Relaxed structures from a DFT study of interstitial Au in Ga2O3 (C2/m)

They can include metastable forms and reference structures, such as a clean host or a free molecule. Learned potentials proposed many of the starting structures, and made any amorphous part.

A periodic cell (AuGa64O96, charge +1), relaxed in r2SCAN:
161
Lattice="0 -12.1589 0 10.8679 0 5.6456 -2.7772 -6.0795 11.2817" pbc="T T T"
Ga 0.472 -9.06 1.395
O -0.298 -4.539 1.383
O -0.293 -1.508 1.378
Ga 0.692 -12.148 1.676
Ga 0.721 -6.038 1.666
Ga 0.702 -3.024 1.664
O 3.675 -7.586 2.157
O 3.553 -4.559 2.21
O 3.566 -1.517 2.203
O 4.064 -10.74 2.261
Au 2.373 -9.882 2.821
O 0.683 -9.027 3.388
O 1.171 -6.083 3.441
O 1.184 -3.039 3.434
O 1.058 -12.169 3.487
Ga 4.044 -7.609 3.968
Ga 4.035 -4.574 3.98
Ga 4.017 -1.561 3.978
O 5.107 -12.28 4.349
Ga 4.27 -10.699 4.256
O 5.093 -9.086 4.329
O 5.031 -6.091 4.266
O 5.035 -3.06 4.262
Ga 0.788 -13.711 4.616
Ga 7.007 -12.206 4.593
Ga 6.994 -9.105 4.596
Ga 0.733 -7.541 4.647
Ga 6.936 -6.064 4.597
Ga 0.811 -4.552 4.587
Ga 6.947 -3.052 4.605
Ga 0.643 -10.712 4.742
O 2.663 -7.65 5.24
O 2.687 -13.675 5.284
O 8.84 -12.165 5.289
O 8.844 -9.115 5.288
O 8.81 -6.054 5.289
O 2.695 -4.574 5.283
O 8.843 -3.043 5.298
O 2.739 -10.687 5.378
O 0.619 -12.181 6.043
O 6.761 -10.643 6.002
O 0.622 -9.152 5.993
O 6.765 -7.593 6.001
O 0.637 -6.078 6.011
O 6.763 -4.557 5.993
O 0.641 -3.048 5.989
O 6.796 -1.545 6.002
Ga 2.535 -12.17 6.723
Ga 8.612 -10.652 6.694
Ga 2.529 -9.143 6.701
Ga 8.599 -7.553 6.697
Ga 2.532 -6.085 6.677
Ga 8.658 -4.548 6.687
Ga 2.537 -3.048 6.676
Ga 8.67 -1.535 6.694
O 10.5 -7.481 6.946
O -1.701 -13.688 7.027
O 4.452 -12.161 7.044
O 10.513 -10.67 6.961
O -1.693 -10.636 7.037
O 4.441 -9.136 7.03
O -1.682 -7.593 7.048
O 4.432 -6.088 7.002
O -1.697 -4.559 7.022
O 4.44 -3.039 7.011
Ga -0.695 -15.202 7.293
Ga 5.458 -13.685 7.301
Ga -0.728 -12.166 7.34
Ga 5.456 -10.645 7.347
Ga -0.704 -9.118 7.336
Ga 5.428 -7.606 7.307
Ga -0.698 -6.068 7.329
Ga 5.433 -4.564 7.301
O 2.167 -13.692 7.835
O 8.276 -12.175 7.842
O 8.328 -9.104 7.84
O 2.164 -7.61 7.825
O 2.164 -4.566 7.83
O 2.147 -10.645 7.876
O 8.257 -6.046 7.854
O 8.297 -3.042 7.852
O -0.187 -15.191 9.051
O 5.922 -13.68 9.079
O -0.208 -12.144 9.09
O 5.954 -10.636 9.101
O -0.204 -9.111 9.096
O 5.921 -7.6 9.075
O -0.203 -6.067 9.101
O 5.907 -4.564 9.073
Ga 2.688 -13.669 9.585
Ga 8.725 -12.195 9.616
Ga 2.655 -10.634 9.634
Ga 8.762 -9.102 9.623
Ga 2.657 -7.609 9.597
Ga 8.731 -6.047 9.622
Ga 2.663 -4.559 9.59
Ga 8.762 -3.05 9.624
O 3.652 -15.2 9.89
O 9.75 -13.693 9.926
O 3.661 -12.148 9.9
O 3.656 -9.118 9.904
O 3.642 -6.084 9.877
O 9.773 -4.558 9.913
O 9.674 -10.666 9.951
O 9.701 -7.557 9.967
Ga -0.568 -16.694 10.225
Ga 5.56 -15.203 10.236
Ga -0.576 -13.665 10.203
Ga 5.562 -12.161 10.246
Ga -0.577 -10.629 10.25
Ga 5.567 -9.114 10.247
Ga -0.572 -7.591 10.249
Ga 5.547 -6.08 10.238
O 1.337 -16.684 10.934
O 7.437 -15.207 10.933
O 1.34 -13.654 10.882
O 7.431 -12.167 10.949
O 1.318 -10.629 10.938
O 7.445 -9.112 10.947
O 1.323 -7.599 10.915
O 7.424 -6.069 10.945
O -0.777 -15.149 11.55
O 5.397 -13.67 11.624
O -0.728 -12.16 11.641
O 5.391 -10.63 11.64
O -0.735 -9.103 11.642
O 5.404 -7.609 11.627
O 5.381 -4.565 11.626
O -0.702 -6.028 11.686
Ga 1.313 -15.121 12.182
Ga 7.266 -13.675 12.328
Ga 1.171 -12.124 12.31
Ga 7.268 -10.633 12.337
Ga 1.149 -9.125 12.339
Ga 7.28 -7.596 12.335
Ga 1.229 -6.138 12.28
Ga 7.259 -4.562 12.327
O 3.15 -15.169 12.62
O 3.078 -12.145 12.647
O 3.129 -6.125 12.601
O 3.055 -9.121 12.66
Ga 4.06 -16.735 12.947
Ga 4.065 -10.629 12.949
Ga 4.103 -13.642 12.957
Ga 4.099 -7.633 12.951
O 6.875 -15.2 13.472
O 6.906 -12.155 13.494
O 6.921 -9.113 13.5
O 6.907 -6.077 13.497
O 4.498 -16.733 14.73
O 4.553 -13.661 14.73
O 4.532 -10.636 14.721
O 4.572 -7.633 14.718
Ga 7.373 -15.191 15.226
Ga 7.37 -12.151 15.271
Ga 7.394 -9.113 15.271
Ga 7.401 -6.072 15.265
O 8.389 -16.701 15.541
O 8.375 -13.676 15.529
O 8.388 -10.638 15.56
O 8.396 -7.589 15.57

A periodic cell (AuGa64O96, charge +2, atomic moments summing to 0.9 μB), relaxed in r2SCAN:
161
Lattice="0 -12.1589 0 10.8679 0 5.6456 -2.7772 -6.0795 11.2817" pbc="T T T"
O -0.338 -10.646 1.371
O -0.31 -4.54 1.399
O -0.321 -1.495 1.399
Ga 0.577 -9.085 1.551
Ga 0.686 -12.149 1.668
Ga 0.685 -6.053 1.684
Ga 0.68 -3.017 1.672
O 3.615 -7.642 2.194
O 3.536 -4.565 2.228
O 3.554 -1.503 2.203
Au 2.622 -10.064 3.08
O 1.171 -3.01 3.444
O 1.058 -12.091 3.494
O 0.872 -9.116 3.479
O 1.159 -6.089 3.457
Ga 4.054 -7.625 3.991
Ga 4.039 -4.548 3.991
Ga 4.019 -1.473 3.973
O 5.115 -12.176 4.243
O 5.118 -9.106 4.288
O 5.021 -6.083 4.263
O 5.012 -3.01 4.257
Ga 7.025 -12.213 4.518
Ga 7.028 -9.07 4.528
Ga 0.783 -13.681 4.613
Ga 6.926 -6.055 4.622
Ga 0.813 -4.541 4.589
Ga 6.919 -3.044 4.621
Ga 0.741 -7.542 4.669
Ga 0.502 -10.676 4.771
Ga 4.603 -10.663 5.122
O 2.686 -13.608 5.294
O 8.828 -12.134 5.289
O 8.833 -9.131 5.292
O 2.674 -7.647 5.277
O 8.815 -6.06 5.317
O 2.69 -4.55 5.284
O 8.822 -3.032 5.319
O 2.74 -10.607 5.39
O 6.645 -10.63 5.967
O 0.591 -9.144 6.026
O 6.767 -7.579 5.992
O 0.636 -6.077 6.017
O 6.752 -4.545 6.005
O 0.645 -3.012 5.995
O 6.773 -1.52 5.984
O 0.592 -12.138 6.053
Ga 8.648 -10.638 6.657
Ga 2.482 -9.107 6.749
Ga 8.607 -7.561 6.705
Ga 2.536 -6.065 6.679
Ga 8.645 -4.544 6.709
Ga 2.537 -3.023 6.67
Ga 8.64 -1.528 6.7
Ga 2.476 -12.151 6.751
O 4.491 -12.027 6.932
O -1.693 -13.691 7.035
O -1.701 -10.632 7.026
O 4.486 -9.204 6.972
O -1.687 -7.58 7.036
O 10.511 -7.55 7.027
O 4.436 -6.083 7
O -1.693 -4.547 7.029
O 4.438 -3.004 7.001
Ga -0.684 -15.198 7.317
Ga 5.438 -13.64 7.286
Ga 5.432 -7.604 7.301
Ga -0.703 -6.06 7.333
Ga 5.42 -4.543 7.308
Ga -0.752 -12.162 7.371
Ga -0.74 -9.109 7.365
Ga 5.603 -10.614 7.537
O 8.208 -12.141 7.814
O 8.227 -9.125 7.818
O 2.182 -7.59 7.849
O 2.162 -4.543 7.816
O 2.188 -13.666 7.851
O 2.138 -10.63 7.889
O 8.266 -6.055 7.868
O 8.284 -3.028 7.868
O -0.222 -15.183 9.094
O 5.889 -13.632 9.067
O -0.217 -12.146 9.114
O -0.212 -9.117 9.11
O 5.902 -7.617 9.076
O -0.22 -6.081 9.102
O 5.915 -4.55 9.07
O 6.026 -10.626 9.245
Ga 2.68 -13.659 9.617
Ga 8.661 -12.192 9.595
Ga 8.667 -9.081 9.605
Ga 2.665 -7.59 9.625
Ga 8.755 -6.053 9.634
Ga 2.682 -4.548 9.569
Ga 8.775 -3.039 9.636
Ga 2.618 -10.624 9.665
O 3.664 -15.184 9.866
O 9.745 -13.654 9.907
O 3.66 -12.125 9.879
O 9.595 -10.641 9.896
O 3.655 -9.121 9.886
O 9.721 -7.596 9.914
O 3.662 -6.073 9.853
O 9.78 -4.551 9.922
Ga -0.559 -16.713 10.244
Ga 5.562 -15.194 10.232
Ga -0.583 -13.666 10.246
Ga 5.557 -6.064 10.238
Ga 5.541 -12.172 10.328
Ga -0.595 -10.63 10.276
Ga 5.539 -9.083 10.329
Ga -0.582 -7.597 10.255
O 1.34 -16.696 10.862
O 7.435 -15.191 10.932
O 1.328 -13.657 10.905
O 1.316 -7.611 10.917
O 7.432 -6.07 10.942
O 7.427 -12.177 10.979
O 1.293 -10.638 10.964
O 7.429 -9.092 10.984
O 5.398 -13.666 11.634
O 5.4 -7.6 11.639
O 5.382 -4.557 11.629
O -0.729 -15.2 11.667
O -0.749 -12.172 11.668
O 5.37 -10.632 11.696
O -0.752 -9.103 11.659
O -0.709 -6.039 11.689
Ga 1.31 -15.158 12.18
Ga 7.276 -13.679 12.345
Ga 1.237 -6.15 12.259
Ga 7.254 -4.554 12.335
Ga 1.134 -12.149 12.352
Ga 7.255 -10.633 12.372
Ga 1.127 -9.128 12.364
Ga 7.277 -7.587 12.352
O 3.171 -15.151 12.575
O 3.149 -6.146 12.552
O 3.045 -12.158 12.652
O 3.037 -9.128 12.656
Ga 4.028 -16.737 12.947
Ga 4.088 -7.647 12.95
Ga 4.1 -13.637 12.955
Ga 4.023 -10.64 12.985
O 1.36 -16.773 13.362
O 6.898 -15.194 13.495
O 6.917 -12.162 13.516
O 6.922 -9.105 13.519
O 6.913 -6.069 13.504
O 4.559 -16.72 14.71
O 4.576 -13.623 14.718
O 4.512 -10.631 14.745
O 4.586 -7.652 14.707
Ga 7.402 -15.195 15.252
Ga 7.368 -12.151 15.293
Ga 7.373 -9.109 15.293
Ga 7.408 -6.066 15.266
O 8.396 -16.707 15.58
O 8.375 -13.673 15.588
O 8.376 -10.632 15.576
O 8.383 -7.59 15.589

A periodic cell (AuGa32O48, charge +2, atomic moments summing to 0.9 μB), relaxed in r2SCAN:
81
Lattice="7.5168 1.5199 -5.6385 -6.1282 7.5993 -0.0024 4.7396 7.5993 5.6432" pbc="T T T"
O 3.338 6.124 -5.27
Ga 5.318 3.076 -4.593
Ga 5.215 6.098 -4.553
O 1.179 7.711 -4.403
O 7.209 3.133 -4.279
Ga 2.069 9.229 -3.957
Ga 1.944 6.108 -3.928
O 4.968 1.544 -3.444
O 4.938 4.585 -3.441
O 4.917 7.622 -3.413
O 2.616 2.978 -2.223
O 2.588 6.096 -2.215
O 2.613 9.19 -2.223
O 2.533 12.206 -2.204
O 8.773 7.612 -2.038
Ga 5.441 4.556 -1.679
Ga 5.427 7.595 -1.651
Ga -0.715 9.089 -1.673
Ga 5.427 10.625 -1.679
O 0.382 4.559 -1.366
O 6.431 6.085 -1.388
O 0.372 7.626 -1.405
O 6.431 9.11 -1.391
O 0.281 10.63 -1.382
O 6.378 12.174 -1.433
Ga 2.281 4.516 -1.129
Ga 2.269 7.669 -1.126
Ga 2.181 10.669 -1.056
Ga 2.172 1.514 -1.04
Ga 8.309 9.158 -0.981
Ga 8.31 6.067 -0.947
Ga -0.145 6.109 -0.523
O 4.088 4.573 -0.378
O 4.073 7.594 -0.362
O -2.048 9.064 -0.363
O 4.09 10.633 -0.381
O 4.083 13.646 -0.375
O -2.011 6.063 -0.272
O 10.2 9.188 -0.346
O 2.03 3.019 0.328
O 1.91 6.087 0.315
O 2.034 9.16 0.333
O -4.121 7.628 0.367
O 8.178 7.577 0.446
O 8.163 10.642 0.351
O 2.019 12.161 0.392
Ga 4.066 12.112 0.922
Ga 3.888 6.088 0.993
Ga 3.895 9.129 1.035
Ga -2.254 10.612 1.009
Ga 4 15.294 0.983
Ga -2.254 7.615 1.081
O -0.261 4.691 1.312
O 5.768 6.075 1.335
O -0.246 7.487 1.279
O -0.359 10.57 1.338
O 5.93 12.094 1.283
O 5.804 9.092 1.364
Ga 0.705 3.118 1.647
Ga 0.698 9.08 1.631
Ga 0.551 12.114 1.559
Ga 6.779 7.574 1.685
Ga 6.848 10.578 1.669
Ga 0.87 6.083 1.884
O 3.461 4.566 2.127
O 3.44 7.599 2.149
O 4.169 13.756 2.099
O -2.579 9.113 2.197
O 3.601 10.673 2.189
Au 2.635 13.139 3.085
O 1.122 9.123 3.419
O 0.884 12.178 3.455
O 1.041 15.129 3.49
Ga 3.933 7.668 3.915
Ga -2.19 12.138 3.892
Ga 4.04 10.695 3.986
O 4.996 9.135 4.238
O -1.281 13.703 4.178
Ga 0.736 10.616 4.647
Ga 0.474 13.725 4.778
O 2.657 10.711 5.263

A periodic cell (AuGa32O48, charge +3), relaxed in HSE06:
81
Lattice="7.5168 1.5199 -5.6385 -6.1282 7.5993 -0.0024 4.7396 7.5993 5.6432" pbc="T T T"
O 3.389 6.094 -5.339
Ga 5.316 3.066 -4.601
Ga 5.322 6.093 -4.607
O 7.229 3.076 -4.304
O 1.173 7.637 -4.317
Ga 2.101 6.092 -3.957
Ga 2.091 9.175 -3.955
Ga 8.206 4.579 -3.919
O 4.901 4.581 -3.48
O 4.886 7.597 -3.469
O 4.971 1.551 -3.448
O 2.582 2.983 -2.17
O 2.542 6.102 -2.196
O 8.746 7.577 -2.169
O 2.603 9.181 -2.205
O 2.633 12.154 -2.187
Ga 5.398 4.581 -1.725
Ga 5.448 7.573 -1.739
Ga -0.738 9.178 -1.672
Ga 5.424 10.577 -1.704
O 6.428 6.069 -1.425
O 0.274 10.682 -1.411
O 0.402 4.562 -1.264
Ga -0.391 6.179 -1.325
O 0.388 7.774 -1.276
O 6.415 9.078 -1.347
O 6.339 12.116 -1.343
Ga 2.285 4.568 -1.052
Ga 2.268 7.651 -1.086
Ga 8.324 6.062 -1.046
Ga 8.326 9.093 -1.047
Ga 2.172 10.658 -1.048
Ga 2.139 1.631 -0.899
O 4.101 4.531 -0.374
O 4.108 7.574 -0.427
O -2.102 9.046 -0.408
O 10.216 9.154 -0.357
O -1.955 6.078 -0.3
O 4.147 10.596 -0.287
O 4.118 13.659 -0.312
O -4.15 7.629 0.266
O 8.16 10.606 0.35
O 1.973 12.152 0.289
O 2.022 3.047 0.401
O 2.028 6.096 0.356
O 8.2 7.559 0.38
O 2.107 9.185 0.391
Ga 3.991 8.984 0.866
Ga 4.16 12.142 0.856
Ga 3.844 6.05 1.035
Ga -2.168 7.568 1.025
Ga 4.001 15.296 1.008
Ga -2.264 10.572 1.06
O 5.729 6.064 1.25
O -0.38 10.461 1.266
Ga 0.408 12.051 1.318
O -0.295 4.562 1.416
O -0.27 7.55 1.4
O 5.937 12.115 1.415
O 5.822 9.089 1.461
Ga 6.776 7.525 1.557
Ga 0.736 6.051 1.712
Ga 0.744 9.052 1.655
Ga 6.899 10.582 1.7
O 3.542 7.64 2.146
O 3.575 4.52 2.176
O -2.601 9.045 2.183
O 4 13.844 2.337
O 3.358 11.235 2.407
Au 2.361 12.935 2.826
O 1.349 14.634 3.243
O 0.727 12.011 3.307
O 1.161 9.088 3.435
Ga 3.949 7.654 3.921
Ga -2.121 12.132 3.936
Ga 4.083 10.709 4.076
O 5.034 9.142 4.16
O -1.23 13.714 4.209
Ga 0.734 10.54 4.62
Ga 0.536 13.683 4.772
O 2.662 10.678 5.255

A periodic cell (AuGa32O48, charge +2, net moment 1 μB), relaxed in HSE06:
81
Lattice="7.5168 1.5199 -5.6385 -6.1282 7.5993 -0.0024 4.7396 7.5993 5.6432" pbc="T T T"
O 3.415 6.102 -5.302
Ga 5.268 3.01 -4.653
Ga 5.239 6.088 -4.591
O 7.146 2.98 -4.305
O 1.062 7.564 -4.288
Ga 8.04 4.537 -4.076
Ga 2.072 6.054 -4.011
Ga 2.034 9.08 -3.974
O 4.852 1.499 -3.514
O 4.871 4.53 -3.493
O 4.931 7.611 -3.443
Au 4.017 11.19 -2.552
O 2.509 6.069 -2.225
O 8.716 7.506 -2.237
O 2.42 9.163 -2.168
O 2.252 12.115 -2.185
O 2.603 3.048 -2.038
Ga -0.808 9.066 -1.755
Ga 5.34 4.601 -1.728
Ga -0.707 6.061 -1.675
Ga 5.392 7.65 -1.675
O 0.281 4.541 -1.381
O 6.359 6.093 -1.412
O 0.256 7.6 -1.441
O 6.508 9.074 -1.385
O 0.101 10.624 -1.445
O 6.506 12.154 -1.347
Ga 2.161 7.586 -1.053
Ga 8.406 9.039 -1.144
Ga 2.167 1.491 -0.951
Ga 2.17 4.601 -0.991
Ga 8.254 6.091 -1.001
Ga 1.854 10.56 -0.871
Ga 6.002 10.592 -0.522
O 4.076 4.594 -0.365
O -2.065 6.077 -0.394
O 4.056 7.649 -0.362
O -2.06 9.098 -0.401
O 10.2 9.106 -0.389
O 4.073 13.615 -0.387
O 4.142 10.655 -0.301
O 8.163 7.56 0.341
O 8.025 10.626 0.331
O 2.008 12.132 0.335
O 2.02 3.015 0.449
O 2.05 6.063 0.351
O -4.101 7.614 0.405
O 1.961 9.112 0.393
Ga -2.062 10.679 0.899
Ga 3.945 6.094 1.044
Ga -2.138 7.523 0.978
Ga 3.906 15.161 1.017
Ga 3.821 9.103 1.088
Ga 3.884 12.153 1.066
O -0.368 4.561 1.336
O 5.847 6.142 1.346
O -0.228 7.503 1.264
O 5.874 9.254 1.279
O -0.192 10.699 1.254
O 5.879 12.062 1.319
Ga 0.717 6.015 1.645
Ga 6.818 7.668 1.64
Ga 0.542 9.089 1.718
Ga 0.696 12.229 1.667
Ga 6.974 10.657 1.892
O -1.987 9.065 2.077
O 3.667 4.534 2.183
O 3.601 7.596 2.211
O 3.548 10.635 2.207
O 3.575 13.651 2.19
O 1.176 9.101 3.426
O 1.189 12.202 3.412
O 1.101 15.238 3.426
Ga 4.062 7.585 3.984
Ga 4.025 10.627 3.972
Ga -2.065 12.115 3.977
O 5.026 9.123 4.258
O -1.106 13.658 4.271
Ga 0.879 10.682 4.521
Ga 0.793 13.696 4.575
O 2.678 10.605 5.267

A periodic cell (AuGa32O48, charge +1), relaxed in HSE06:
81
Lattice="7.5168 1.5199 -5.6385 -6.1282 7.5993 -0.0024 4.7396 7.5993 5.6432" pbc="T T T"
O 3.416 6.093 -5.29
Ga 5.251 3.006 -4.617
Ga 5.246 6.103 -4.605
O 7.146 2.983 -4.347
O 1.08 7.581 -4.301
Ga 2.067 6.067 -4.001
Ga 2.054 9.102 -3.98
O 4.921 1.481 -3.472
O 4.982 4.557 -3.478
O 4.929 7.619 -3.444
Au 3.756 11.384 -2.839
O 8.199 4.622 -2.279
O 2.596 3.034 -2.224
O 2.539 6.075 -2.233
O 8.702 7.56 -2.229
O 2.418 9.091 -2.173
Ga 5.451 4.561 -1.719
Ga -0.734 6.042 -1.703
Ga 5.375 7.594 -1.676
Ga -0.763 9.064 -1.708
O 0.274 4.541 -1.422
O 0.24 7.562 -1.407
O 0.186 10.587 -1.365
Ga 5.666 10.593 -1.4
O 6.361 6.1 -1.35
O 6.487 9.012 -1.306
O 6.484 12.2 -1.329
Ga 2.18 1.535 -1.054
Ga 2.193 4.561 -1.099
Ga 8.385 9.078 -1.069
Ga 8.264 6.114 -1.022
Ga 2.15 7.555 -1.04
Ga 2.024 10.544 -0.914
O 4.106 4.579 -0.417
O -2.067 6.093 -0.391
O 4.06 7.608 -0.367
O 10.215 9.089 -0.385
O 4.07 13.62 -0.432
O -2.053 9.138 -0.347
O 4.136 10.581 -0.291
O 1.979 3.082 0.259
O 2.051 6.056 0.33
O 8.148 10.629 0.343
O 2.035 12.123 0.31
O -4.087 7.639 0.394
O 8.181 7.568 0.356
O 2.004 9.087 0.381
Ga -2.047 10.721 0.875
Ga 3.962 6.11 1.005
Ga -2.15 7.546 0.988
Ga 3.933 12.126 1.02
Ga 3.925 15.164 1.021
Ga 3.918 9.104 1.064
O -0.371 4.647 1.276
O -0.246 7.559 1.31
O -0.208 10.677 1.327
Ga 0.452 3.067 1.374
O 5.871 6.102 1.369
O 5.839 9.122 1.389
O 5.835 12.137 1.365
Ga 0.739 6.067 1.641
Ga 6.847 7.62 1.668
Ga 0.654 9.102 1.683
Ga 6.839 10.632 1.675
Ga 0.744 12.198 1.671
O 3.69 4.574 2.137
O 3.572 7.589 2.197
O -2.076 9.028 2.249
O 3.518 10.628 2.191
O 3.56 13.642 2.159
O 1.127 9.105 3.441
O 1.192 12.182 3.435
O 1.167 15.218 3.447
Ga 4.014 10.63 3.936
Ga -2.071 12.159 3.941
Ga 4.046 7.595 3.965
O 5.018 9.124 4.242
O -1.096 13.68 4.259
Ga 0.862 10.658 4.58
Ga 0.799 13.697 4.585
O 2.704 10.633 5.265

A periodic cell (AuGa32O48, charge +3), relaxed in DD-RSH-CAM:
81
Lattice="7.5168 1.5199 -5.6385 -6.1282 7.5993 -0.0024 4.7396 7.5993 5.6432" pbc="T T T"
O 3.392 6.114 -5.34
Ga 5.316 3.071 -4.606
Ga 5.333 6.101 -4.616
O 7.23 3.079 -4.314
O 1.167 7.636 -4.317
Ga 2.097 6.095 -3.966
Ga 2.075 9.175 -3.96
Ga 8.194 4.579 -3.913
O 5.006 1.559 -3.45
O 4.941 4.589 -3.486
O 4.925 7.6 -3.475
O 2.531 2.996 -2.16
O 2.499 6.115 -2.199
O 8.706 7.568 -2.165
O 2.559 9.189 -2.205
O 2.593 12.151 -2.18
Ga 5.396 4.585 -1.722
Ga 5.455 7.573 -1.742
Ga -0.738 9.182 -1.668
Ga 5.44 10.576 -1.699
O 6.42 6.07 -1.419
O 0.26 10.686 -1.405
Ga -0.395 6.19 -1.341
O 0.381 7.781 -1.264
O 6.414 9.074 -1.339
O 6.344 12.117 -1.342
O 0.395 4.574 -1.246
Ga 2.275 4.587 -1.052
Ga 2.259 7.66 -1.091
Ga 8.314 6.054 -1.038
Ga 8.325 9.086 -1.044
Ga 2.153 10.66 -1.039
Ga 2.121 1.659 -0.866
O 4.083 4.536 -0.39
O 4.099 7.581 -0.449
O -2.115 9.051 -0.417
O 10.209 9.144 -0.368
O -1.944 6.088 -0.299
O 4.153 10.589 -0.292
O 4.115 13.639 -0.312
O -4.158 7.637 0.268
O 1.959 12.142 0.289
O 2.029 3.046 0.428
O 2.045 6.093 0.372
O 8.206 7.552 0.388
O 2.116 9.182 0.4
O 8.167 10.613 0.361
Ga 4.005 8.965 0.845
Ga 4.175 12.125 0.846
Ga 3.852 6.037 1.036
Ga -2.15 7.568 1.018
Ga 3.998 15.296 1.015
Ga -2.256 10.566 1.067
O 5.733 6.054 1.232
O -0.376 10.454 1.253
Ga 0.405 12.042 1.33
O -0.288 4.562 1.409
O -0.257 7.547 1.393
O 5.837 9.08 1.45
O 5.945 12.117 1.407
Ga 6.774 7.512 1.55
Ga 0.735 6.048 1.708
Ga 0.741 9.05 1.652
Ga 6.893 10.58 1.702
O 3.592 7.63 2.139
O 3.62 4.511 2.18
O -2.559 9.039 2.184
O 3.4 11.26 2.41
O 3.976 13.858 2.353
Au 2.364 12.925 2.821
O 1.323 14.588 3.228
O 0.754 11.992 3.288
O 1.124 9.08 3.438
Ga 3.959 7.656 3.922
Ga -2.114 12.131 3.946
Ga 4.087 10.722 4.08
O 5.021 9.151 4.174
O -1.231 13.712 4.217
Ga 0.735 10.54 4.616
Ga 0.532 13.699 4.777
O 2.657 10.683 5.245

A periodic cell (AuGa32O48, charge +2, net moment 1 μB), relaxed in DD-RSH-CAM:
81
Lattice="7.5168 1.5199 -5.6385 -6.1282 7.5993 -0.0024 4.7396 7.5993 5.6432" pbc="T T T"
O 3.424 6.106 -5.288
Ga 5.272 3.011 -4.658
Ga 5.246 6.094 -4.593
O 7.15 2.983 -4.306
O 1.067 7.562 -4.295
Ga 8.029 4.54 -4.071
Ga 2.068 6.054 -4.012
Ga 2.024 9.081 -3.98
O 4.895 1.496 -3.52
O 4.912 4.534 -3.496
O 4.973 7.616 -3.447
Au 4.012 11.193 -2.55
O 2.475 6.068 -2.221
O 8.677 7.506 -2.234
O 2.388 9.163 -2.169
O 2.252 12.108 -2.183
O 2.554 3.052 -2.03
Ga -0.798 9.067 -1.756
Ga 5.347 4.598 -1.726
Ga -0.703 6.061 -1.676
Ga 5.404 7.647 -1.675
O 0.27 4.541 -1.366
O 6.356 6.089 -1.403
O 0.251 7.598 -1.428
O 6.508 9.068 -1.357
O 0.097 10.624 -1.431
O 6.502 12.159 -1.323
Ga 2.156 7.588 -1.055
Ga 8.401 9.036 -1.14
Ga 2.161 4.604 -0.983
Ga 8.253 6.084 -1
Ga 2.161 1.49 -0.948
Ga 1.848 10.561 -0.874
Ga 6.016 10.592 -0.513
O 4.068 4.587 -0.376
O -2.07 6.086 -0.404
O 4.05 7.647 -0.377
O -2.069 9.1 -0.426
O 10.191 9.107 -0.403
O 4.072 13.613 -0.399
O 4.161 10.657 -0.313
O 8.026 10.628 0.349
O 2.016 12.125 0.342
O 2.054 6.06 0.361
O 8.173 7.549 0.35
O -4.1 7.617 0.41
O 1.971 9.121 0.396
O 2.022 3.005 0.473
Ga -2.055 10.674 0.886
Ga 3.95 6.087 1.04
Ga -2.135 7.531 0.971
Ga 3.911 15.158 1.013
Ga 3.829 9.101 1.075
Ga 3.892 12.149 1.056
O -0.364 4.563 1.33
O 5.852 6.136 1.335
O -0.227 7.512 1.271
O 5.882 9.25 1.275
O -0.189 10.697 1.255
O 5.885 12.062 1.317
Ga 0.707 6.02 1.641
Ga 6.814 7.661 1.635
Ga 0.543 9.093 1.715
Ga 0.693 12.225 1.663
Ga 6.957 10.655 1.896
O -2.01 9.08 2.054
O 3.702 4.528 2.181
O 3.638 7.596 2.2
O 3.588 10.631 2.2
O 3.614 13.645 2.184
O 1.137 9.102 3.432
O 1.151 12.203 3.415
O 1.064 15.238 3.426
Ga 4.064 7.588 3.98
Ga 4.028 10.627 3.972
Ga -2.053 12.121 3.977
O 5.015 9.123 4.274
O -1.11 13.664 4.278
Ga 0.872 10.686 4.528
Ga 0.789 13.699 4.579
O 2.668 10.605 5.254

A periodic cell (AuGa32O48, charge +1), relaxed in DD-RSH-CAM:
81
Lattice="7.5168 1.5199 -5.6385 -6.1282 7.5993 -0.0024 4.7396 7.5993 5.6432" pbc="T T T"
O 3.424 6.092 -5.278
Ga 5.261 3.006 -4.625
Ga 5.255 6.104 -4.614
O 7.153 2.987 -4.352
O 1.086 7.582 -4.307
Ga 2.062 6.067 -4.002
Ga 2.046 9.103 -3.981
O 4.962 1.484 -3.475
O 5.025 4.558 -3.483
O 4.971 7.617 -3.446
Au 3.755 11.384 -2.838
O 8.196 4.618 -2.268
O 2.553 3.035 -2.219
O 2.498 6.073 -2.228
O 8.659 7.563 -2.227
O 2.387 9.098 -2.17
Ga 5.456 4.562 -1.717
Ga -0.727 6.045 -1.701
Ga 5.385 7.593 -1.672
Ga -0.755 9.068 -1.706
O 0.264 4.542 -1.412
O 0.235 7.565 -1.397
O 0.182 10.59 -1.355
Ga 5.666 10.593 -1.416
O 6.359 6.097 -1.343
O 6.48 9.016 -1.3
O 6.477 12.196 -1.323
Ga 2.184 4.56 -1.09
Ga 8.376 9.077 -1.06
Ga 2.173 1.535 -1.047
Ga 8.261 6.113 -1.018
Ga 2.147 7.558 -1.037
Ga 2.018 10.544 -0.906
O 4.099 4.574 -0.423
O -2.073 6.095 -0.401
O 4.056 7.604 -0.376
O -2.057 9.14 -0.357
O 10.207 9.09 -0.396
O 4.066 13.621 -0.443
O 4.138 10.581 -0.301
O 1.978 3.081 0.27
O 2.056 6.059 0.339
O 2.039 12.121 0.32
O -4.082 7.638 0.404
O 8.187 7.566 0.366
O 2.011 9.093 0.388
O 8.156 10.628 0.357
Ga -2.04 10.721 0.867
Ga 3.965 6.107 1.002
Ga -2.146 7.546 0.984
Ga 3.941 12.126 1.013
Ga 3.93 15.165 1.017
Ga 3.927 9.105 1.055
O -0.364 4.643 1.269
O -0.244 7.562 1.304
O -0.204 10.673 1.317
Ga 0.452 3.067 1.389
O 5.876 6.098 1.36
O 5.849 9.121 1.379
O 5.843 12.137 1.356
Ga 0.73 6.068 1.637
Ga 6.839 7.617 1.665
Ga 0.649 9.101 1.681
Ga 6.834 10.632 1.674
Ga 0.736 12.194 1.668
O 3.721 4.567 2.134
O 3.613 7.591 2.192
O -2.074 9.033 2.238
O 3.56 10.628 2.186
O 3.599 13.642 2.155
O 1.084 9.104 3.446
O 1.151 12.179 3.438
O 1.127 15.218 3.45
Ga 4.02 10.63 3.937
Ga -2.064 12.158 3.942
Ga 4.051 7.595 3.966
O 5.011 9.124 4.252
O -1.102 13.679 4.266
Ga 0.852 10.657 4.588
Ga 0.793 13.695 4.59
O 2.695 10.634 5.25
